Relaxed structures: Mg5Sc4

Films of Mg5Sc4 were cut with (100), (110) or (101) faces. Each has the bulk's composition, and bare surfaces. Indices refer to the conventional cell of the ordered crystal (I4/mmm). On the cubic axes of the simpler crystal in which Mg and Sc aren't told apart, (100) is of the type {110}, (110) is of the type {100} and (101) is of the type {311}. The in-plane lattice was held at the bulk's, and all atoms relaxed.

The (100) surface of Mg5Sc4 (I4/mmm), 9.4 Å film, relaxed in r2SCAN:
18
Lattice="4.7642 0 0 0 9.426 0 0 0 20.8287" pbc="T T F"
Mg 0 3.145 6.532
Mg 0 6.281 6.532
Sc 0 0 6.689
Mg 2.382 4.713 7.786
Sc 2.382 1.533 8.178
Sc 2.382 7.893 8.178
Mg 0 3.165 9.533
Mg 0 6.261 9.533
Sc 0 0 9.786
Sc 2.382 4.713 11.043
Mg 2.382 1.548 11.295
Mg 2.382 7.878 11.295
Sc 0 3.18 12.651
Sc 0 6.245 12.651
Mg 0 0 13.043
Sc 2.382 4.713 14.14
Mg 2.382 1.568 14.297
Mg 2.382 7.858 14.297

The (100) surface of Mg5Sc4 (I4/mmm), 9.4 Å film, relaxed in PBEsol:
18
Lattice="4.6688 0 0 0 9.4035 0 0 0 20.8287" pbc="T T F"
Mg 0 3.122 6.537
Mg 0 6.282 6.537
Sc 0 0 6.669
Mg 2.334 4.702 7.857
Sc 2.334 1.524 8.162
Sc 2.334 7.879 8.162
Mg 0 3.146 9.568
Mg 0 6.257 9.568
Sc 0 0 9.729
Sc 2.334 4.702 11.099
Mg 2.334 1.556 11.261
Mg 2.334 7.848 11.261
Sc 0 3.177 12.667
Sc 0 6.226 12.667
Mg 0 0 12.972
Sc 2.334 4.702 14.16
Mg 2.334 1.58 14.292
Mg 2.334 7.823 14.292

The (110) surface of Mg5Sc4 (I4/mmm), 13.3 Å film, relaxed in r2SCAN:
18
Lattice="4.7642 0 0 -2.3821 6.6652 0 0 0 24.1083" pbc="T T F"
Mg 0 0 6.618
Sc 2.382 2.154 6.646
Sc 0 4.511 6.646
Mg 2.382 0 8.746
Mg 0 2.223 8.74
Mg 2.382 4.442 8.74
Mg 0 0 10.924
Sc 2.382 2.214 10.949
Sc 0 4.451 10.949
Mg 2.382 0 13.184
Sc 0 2.214 13.159
Sc 2.382 4.451 13.159
Mg 0 0 15.362
Mg 2.382 2.223 15.369
Mg 0 4.442 15.369
Mg 2.382 0 17.491
Sc 0 2.154 17.462
Sc 2.382 4.511 17.462

The (110) surface of Mg5Sc4 (I4/mmm), 13.3 Å film, relaxed in PBEsol:
18
Lattice="4.6688 0 0 -2.3344 6.6493 0 0 0 24.1083" pbc="T T F"
Mg 0 0 6.602
Sc 2.334 2.174 6.657
Sc 0 4.475 6.657
Mg 2.334 0 8.75
Mg 0 2.221 8.755
Mg 2.334 4.428 8.755
Mg 0 0 10.951
Sc 2.334 2.221 10.961
Sc 0 4.428 10.961
Sc 0 2.221 13.147
Sc 2.334 4.428 13.147
Mg 2.334 0 13.157
Mg 0 0 15.358
Mg 2.334 2.221 15.353
Mg 0 4.428 15.353
Mg 2.334 0 17.506
Sc 0 2.174 17.452
Sc 2.334 4.475 17.452

The (101) surface of Mg5Sc4 (I4/mmm), 8.4 Å film, relaxed in r2SCAN:
18
Lattice="7.0779 -0.0125 0 -0.7891 7.0338 0 0 0 19.9861" pbc="T T F"
Mg 1.156 1.025 6.624
Sc 3.42 3.264 6.561
Mg 5.397 5.76 6.624
Sc 0.511 3.792 7.865
Sc 2.576 6.098 7.865
Mg 5.469 1.428 7.959
Mg 2.655 1.856 9.291
Mg 4.736 4.179 9.291
Sc -0.224 6.527 9.332
Mg -0.245 2.312 10.696
Sc 1.845 4.674 10.654
Mg 3.964 7.011 10.696
Mg 4.019 2.727 12.027
Sc 1.9 0.376 12.121
Sc 6.124 5.092 12.121
Sc 6.069 0.891 13.425
Mg 1.255 3.143 13.362
Mg 3.303 5.429 13.362

The (101) surface of Mg5Sc4 (I4/mmm), 8.4 Å film, relaxed in PBEsol:
18
Lattice="7.0471 0 0 -0.7733 7.0046 0 0 0 19.9861" pbc="T T F"
Mg 1.208 0.993 6.644
Sc 3.354 3.308 6.606
Mg 5.42 5.694 6.644
Mg 5.444 1.436 7.895
Sc 0.541 3.762 7.944
Sc 2.593 6.054 7.944
Mg 2.65 1.856 9.298
Mg 4.72 4.167 9.298
Sc -0.207 6.498 9.312
Mg -0.242 2.299 10.688
Sc 1.841 4.663 10.674
Mg 3.962 6.993 10.688
Sc 1.867 0.393 12.042
Sc 6.088 5.106 12.042
Mg 4.01 2.72 12.091
Mg 1.199 3.163 13.342
Mg 3.262 5.466 13.342
Sc 6.1 0.848 13.38
